Relaxed structures: NbWS4

In NbWS4, one Nb atom in 4 was replaced by Fe, Sb or Ta. All runs used one cell of 24 atoms, in which the atoms and the lattice relaxed.

NbWS4 (R3m), relaxed in PBE+D3(BJ) (VASP):
{"group": "R3m", "cell": {"a": 3.227, "c": 35.441}, "sites": [["Nb", "3a", 0, 0, 0.5002], ["S", "3a", 0, 0, 0.1221], ["S", "3a", 0, 0, 0.2118], ["S", "3a", 0, 0, 0.6235], ["S", "3a", 0, 0, 0.7107], ["W", "3a", 0, 0, 0.0004]]}

Fe substituting for Nb in NbWS4 (R3m), 1 in 4, relaxed in PBE+D3(BJ) (VASP) (doubtful):
{"group": "R3m", "cell": {"a": 6.38, "c": 35.534}, "sites": [["Fe", "3a", 0, 0, 0.0005], ["Nb", "9b", 0.1674, 0.3348, 0.3336], ["S", "3a", 0, 0, 0.1234], ["S", "3a", 0, 0, 0.2112], ["S", "3a", 0, 0, 0.6219], ["S", "3a", 0, 0, 0.712], ["S", "9b", 0.0007, 0.5003, 0.2107], ["S", "9b", 0.0171, 0.5085, 0.71], ["S", "9b", 0.0174, 0.5087, 0.6242], ["S", "9b", 0.1668, 0.3335, 0.4564], ["W", "3a", 0, 0, 0.5001], ["W", "9b", 0.0001, 0.5, 0.5003]]}

Sb substituting for Nb in NbWS4 (R3m), 1 in 4, relaxed in PBE+D3(BJ) (VASP):
{"group": "R3m", "cell": {"a": 6.534, "c": 35.761}, "sites": [["Nb", "9b", 0.0079, 0.5039, 0.4998], ["S", "3a", 0, 0, 0.1231], ["S", "3a", 0, 0, 0.2098], ["S", "3a", 0, 0, 0.6241], ["S", "3a", 0, 0, 0.7098], ["S", "9b", 0.0005, 0.5003, 0.7098], ["S", "9b", 0.167, 0.3341, 0.9574], ["S", "9b", 0.1752, 0.3504, 0.4547], ["S", "9b", 0.1789, 0.3577, 0.5465], ["Sb", "3a", 0, 0, 0.5023], ["W", "3a", 0, 0, 0.0001], ["W", "9b", 0.0001, 0.5001, 0.0003]]}

Ta substituting for Nb in NbWS4 (R3m), 1 in 4, relaxed in PBE+D3(BJ) (VASP):
{"group": "R3m", "cell": {"a": 6.455, "c": 35.481}, "sites": [["Nb", "9b", 0.1682, 0.3364, 0.3336], ["S", "3a", 0, 0, 0.1236], ["S", "3a", 0, 0, 0.2106], ["S", "3a", 0, 0, 0.6218], ["S", "3a", 0, 0, 0.7121], ["S", "9b", 0, 0.5, 0.6223], ["S", "9b", 0.0002, 0.5001, 0.7116], ["S", "9b", 0.1667, 0.3333, 0.4569], ["S", "9b", 0.1667, 0.3334, 0.5439], ["Ta", "3a", 0, 0, 0.0002], ["W", "3a", 0, 0, 0.5004], ["W", "9b", 0.1667, 0.3334, 0.8337]]}
